Crystal record: Zr2CrAu (Fm-3m)

Zr2CrAu was derived from Ti2MoAu (Fm-3m) by replacing Ti by Zr, then replacing Mo by Cr.

Method
r2SCAN: meta-GGA DFT (our DFT code), gave the structure
HSE06: hybrid DFT (our DFT code), relaxed for itself
PBEsol: plane-wave DFT (our DFT code), relaxed for itself

Computing times, on virtual CPUs of a shared Intel Xeon server
Method | k-points | One run
r2SCAN (our DFT code) | 9×9×9 | 56 s on 1 CPU
r2SCAN (VASP) | 9×9×9 | not given
PBEsol (our DFT code) | 9×9×9 | 30 s on 1 CPU
SCAN (GPAW) | 9×9×9 | not given
MS-B86bl (VASP) | 9×9×9 | not given
HSE06 (our DFT code) | 7×7×7 | 88 s on 2 CPUs
HSE12s (our DFT code) | 7×7×7 | 93 s on 2 CPUs
RPA@r2SCAN (VASP) | n/a | not given
PBEsol+DMFT (w2dynamics) | 16×16×16 | not given
One run is the wall time to compute the 4-atom cell from scratch, at fixed geometry with those k-points, plus any analysis of its bands, orbitals and charges, which differs between methods. The RPA's time for a cell covers about twenty starts of its program, on the primitive cell and several k-meshes, which count as one run. DMFT's k-points and times are for primitive cells, which can have fewer atoms, and one run covers its bands and all the iterations of its loop.

The properties listed below are for a state with no moment on Cr. HSE06 tends to make a metal's bands too wide and its moments too large, so a GGA is often nearer to measurement. The density of states is a broadened average over interpolated bands, and can be 20% or more from the value at the Fermi level itself. A review of the runs doubts the formation energy, density of states, volume per atom, bulk modulus and shear modulus from r2SCAN (our DFT code), SCAN (GPAW), MS-B86bl (VASP), HSE06 (our DFT code) and HSE12s (our DFT code), as a missing or small moment may come from starting with too little spin, or none.

Properties
Property | r2SCAN | HSE06 | PBEsol
Formation energy (eV/atom) | −0.021 | 0.164 | −0.093
Volume per atom (Å³) | 18.31 | 18.27 | 17.79
Bulk modulus (GPa) | n/a | 147 | 155
Density of states at E_F (states/eV per atom) | 0.93 | 0.92 | 1.00
Shear modulus (GPa) | n/a | 43 | 37
Debye temperature from elasticity (K) | n/a | 267 | 247

It has no band gap in r2SCAN, and the states at the Fermi level are mainly Zr d and Cr d. It has none in HSE06 or HSE12s either. The machine-learned potential PET-OMat-S disagrees on the bulk modulus, giving 91 GPa. Dynamical mean-field theory (PBEsol+DMFT in w2dynamics; U = 4.5 eV and J = 0.7 eV on Cr d) describes the paramagnet at 600 K. Such results depend on U and J. The paramagnet is a metal whose quasiparticles are damped, so its mass enhancement is rough. It has a mass enhancement of 1.5 and unscreened d moments of up to 1.1 μB.

Stability
At 0 K, r2SCAN finds no imaginary vibration at the zone centre. The RPA's numerical error is about 5 meV per atom in a crystal with a clear gap and 15 in one without, or at times three times that, so it doesn't resolve smaller differences. Its formation energies count from magnetic elements whose own energies can be 0.1 to 0.2 eV per atom off. In RPA@r2SCAN (VASP), at the r2SCAN geometry, this crystal's formation energy from the elements is −0.075 eV/atom.

Structure
The crystal is cubic (Fm-3m). Its primitive cell in extended XYZ format, in Å:
4
Lattice="-2.3482 -2.3482 3.3208 -2.3482 2.3482 3.3208 -4.6963 0 0" pbc="T T T"
Zr -2.348 0 1.66
Zr -7.045 0 4.981
Cr 0 0 0
Au -4.696 0 3.321